Crystal record: Au4Pb2P3Sb (Cm)

The starting structure is that of Au2PbP2 (Cmcm), with 1/4 of the P replaced by Sb in one ordered arrangement.

We optimised the atoms and lattice with plane-wave PBEsol in VASP, keeping the symmetry. For comparison we relaxed it with the machine-learned potential PET-MAD-S 1.6.

Computing times, on virtual CPUs of a shared server
Method | k-points | One run
PBEsol (VASP) | 10×10×3 | 3.5 min on 4 CPUs
PET-MAD-S 1.6 | n/a | under 1 s on 1 CPU
One run is the wall time to compute the 10-atom cell from scratch, at fixed geometry with those k-points, plus any analysis of its bands, orbitals and charges, which differs between methods.

The density of states is a broadened average over interpolated bands, and can be 20% or more from the value at the Fermi level itself. The formation energy's elemental references include orthorhombic P. The k-mesh alone can make changes of about 3% in the density of states, so its trend here is hardly resolved.

The crystal is monoclinic, Cm (No. 8), with a = 11.613 Å, b = 3.373 Å, c = 11.636 Å, β = 92.3°. Its sites are P 2a (0.8006, 0, 0.9658), 2a (0.1949, 0, 0.4344), 2a (0.2027, 0, 0.0426); Sb 2a (0.8008, 0, 0.5514); Au 2a (0.0074, 0, 0.4868), 2a (0.7704, 0, 0.7693), 2a (0.0016, 0, 0.0036), 2a (0.2246, 0, 0.2398); Pb 2a (0.5198, 0, 0.7623), 2a (0.4770, 0, 0.2441).

Property | PBEsol | PET-MAD-S 1.6
Formation energy (eV/atom) | −0.030 | −0.057
Volume per atom (Å³) | 22.77 | 23.50
Bulk modulus (GPa) | n/a | 66
Density of states at E_F (states/eV per atom) | 0.35 | n/a

It has no band gap in PBEsol.

At 0 K, PET-MAD-S 1.6 finds no imaginary vibration in a supercell of 40 atoms.